Relaxed structures: CaBi2O4

Films of CaBi2O4 were cut with (010) or (110) faces. Each has the bulk's composition, and bare surfaces. Indices refer to the conventional cell of the ordered crystal (Fdd2). The in-plane lattice was held at the bulk's, and all atoms relaxed.

The (010) surface of CaBi2O4 (Fdd2), 8.9 Å film, relaxed in PBEsol:
21
Lattice="6.5862 -0.0002 0 -3.1702 5.773 0 0 0 21.1692" pbc="T T F"
O 1.365 4.767 6.998
O -0.023 2.122 7.278
Bi 4.7 1.05 7.536
Ca 2.004 2.756 7.719
Bi -0.781 4.319 7.685
O 2.496 0.618 8.543
O 3.963 3.365 8.919
O 5.339 0.607 9.519
O 0.383 3.773 9.486
Bi 0.308 1.82 10.422
Ca 3.35 0.095 10.585
Bi 3.155 4.032 10.747
O 2.84 2.086 11.65
O -1.755 5.038 11.684
O -0.666 2.207 12.251
O 1.048 5.372 12.626
Ca 6.329 0.196 13.45
Bi -0.717 4.281 13.484
Bi 3.536 1.738 13.633
O 3.578 3.888 13.891
O 1.813 0.604 14.171

The (110) surface of CaBi2O4 (Fdd2), 8.2 Å film, relaxed in PBEsol:
28
Lattice="8.2207 0 0 0 6.7077 0 0 0 20.6049" pbc="T T F"
Bi 1.604 5.358 6.159
O 0.674 3.622 6.348
Bi 6.234 6.502 6.794
O 0.114 0.004 6.916
Ca 0.362 2.151 7.928
O 2.876 5.135 7.863
O 6.044 1.509 7.984
O 6.04 4.872 8.036
Ca 4.29 3.213 8.18
O 2.555 1.635 8.506
Bi 2.565 6.524 9.554
O 0.174 3.317 9.939
Bi 6.91 4.858 10.152
O 0.062 6.554 10.234
O 4.654 3.2 10.371
Bi 6.027 1.504 10.453
O 4.542 6.671 10.666
Bi 2.151 3.17 11.051
O 2.161 4.989 12.099
Ca 0.426 6.567 12.425
O 6.898 1.518 12.569
O 6.893 4.863 12.621
O 1.841 1.781 12.742
Ca 4.354 5.505 12.677
O 4.602 3.358 13.689
Bi 6.703 3.148 13.811
O 4.043 0.268 14.257
Bi 3.113 2.004 14.446
